Relaxed structures: MoPd9Ag2

One point defect at a time was put into MoPd9Ag2: Pd vacancy (site 1 of 4); Pd vacancy (site 2 of 4); O interstitial. The perfect cell has 24 atoms. Its lattice was held, and the atoms relaxed.

MoPd9Ag2 (P4/mmm), relaxed in r2SCAN:
{"group": "P4/mmm", "cell": {"a": 3.933, "c": 11.846}, "sites": [["Ag", "2g", 0, 0, 0.3324], ["Mo", "1a", 0, 0, 0], ["Pd", "1c", 0.5, 0.5, 0], ["Pd", "2e", 0, 0.5, 0.5], ["Pd", "2h", 0.5, 0.5, 0.3279], ["Pd", "4i", 0, 0.5, 0.1573]]}

MoPd9Ag2 (P4/mmm), relaxed in PBEsol:
{"group": "P4/mmm", "cell": {"a": 3.903, "c": 11.719}, "sites": [["Ag", "2g", 0, 0, 0.3325], ["Mo", "1a", 0, 0, 0], ["Pd", "1c", 0.5, 0.5, 0], ["Pd", "2e", 0, 0.5, 0.5], ["Pd", "2h", 0.5, 0.5, 0.329], ["Pd", "4i", 0, 0.5, 0.1584]]}

A neutral Pd vacancy (site 1 of 4) in MoPd9Ag2 (P4/mmm), 24-atom cell, relaxed in r2SCAN:
{"group": "I4/mmm", "cell": {"a": 5.562, "c": 23.693}, "sites": [["Ag", "8g", 0, 0.5, 0.1648], ["Mo", "4c", 0, 0.5, 0], ["Pd", "2b", 0, 0, 0.5], ["Pd", "4e", 0, 0, 0.1623], ["Pd", "4e", 0, 0, 0.3385], ["Pd", "8f", 0.25, 0.25, 0.25], ["Pd", "16m", 0.2426, 0.2426, 0.0747]]}

A neutral Pd vacancy (site 1 of 4) in MoPd9Ag2 (P4/mmm), 24-atom cell, relaxed in PBEsol:
{"group": "I4/mmm", "cell": {"a": 5.52, "c": 23.437}, "sites": [["Ag", "8g", 0, 0.5, 0.1649], ["Mo", "4c", 0, 0.5, 0], ["Pd", "2b", 0, 0, 0.5], ["Pd", "4e", 0, 0, 0.1631], ["Pd", "4e", 0, 0, 0.3377], ["Pd", "8f", 0.25, 0.25, 0.25], ["Pd", "16m", 0.243, 0.243, 0.0755]]}

A neutral Pd vacancy (site 2 of 4) in MoPd9Ag2 (P4/mmm), 24-atom cell, relaxed in r2SCAN:
{"group": "Fmmm", "cell": {"a": 7.865, "b": 7.865, "c": 23.693}, "sites": [["Ag", "16n", 0.2379, 0, 0.0809], ["Mo", "8d", 0.25, 0, 0.25], ["Pd", "4b", 0, 0, 0.5], ["Pd", "8c", 0, 0.25, 0.25], ["Pd", "8e", 0.25, 0.25, 0], ["Pd", "8i", 0, 0, 0.1706], ["Pd", "8i", 0, 0, 0.3291], ["Pd", "16j", 0.25, 0.25, 0.1706], ["Pd", "16m", 0, 0.2424, 0.415]]}

A neutral Pd vacancy (site 2 of 4) in MoPd9Ag2 (P4/mmm), 24-atom cell, relaxed in PBEsol:
{"group": "Fmmm", "cell": {"a": 7.807, "b": 7.807, "c": 23.437}, "sites": [["Ag", "16n", 0.2387, 0, 0.081], ["Mo", "8d", 0.25, 0, 0.25], ["Pd", "4b", 0, 0, 0.5], ["Pd", "8c", 0, 0.25, 0.25], ["Pd", "8e", 0.25, 0.25, 0], ["Pd", "8i", 0, 0, 0.17], ["Pd", "8i", 0, 0, 0.3297], ["Pd", "16j", 0.25, 0.25, 0.1701], ["Pd", "16m", 0, 0.2431, 0.4155]]}

A neutral O interstitial in MoPd9Ag2 (P4/mmm), 24-atom cell, relaxed in r2SCAN:
{"group": "I4/mmm", "cell": {"a": 5.562, "c": 23.693}, "sites": [["Ag", "8g", 0, 0.5, 0.0856], ["Mo", "4d", 0, 0.5, 0.25], ["O", "2b", 0, 0, 0.5], ["Pd", "4e", 0, 0, 0.0887], ["Pd", "4e", 0, 0, 0.2504], ["Pd", "4e", 0, 0, 0.4094], ["Pd", "8h", 0.2358, 0.2358, 0], ["Pd", "16m", 0.2489, 0.2489, 0.1727]]}

A neutral O interstitial in MoPd9Ag2 (P4/mmm), 24-atom cell, relaxed in PBEsol:
{"group": "I4/mmm", "cell": {"a": 5.52, "c": 23.437}, "sites": [["Ag", "8g", 0, 0.5, 0.0854], ["Mo", "4d", 0, 0.5, 0.25], ["O", "2b", 0, 0, 0.5], ["Pd", "4e", 0, 0, 0.0883], ["Pd", "4e", 0, 0, 0.2504], ["Pd", "4e", 0, 0, 0.4095], ["Pd", "8h", 0.2365, 0.2365, 0], ["Pd", "16m", 0.2488, 0.2488, 0.1722]]}
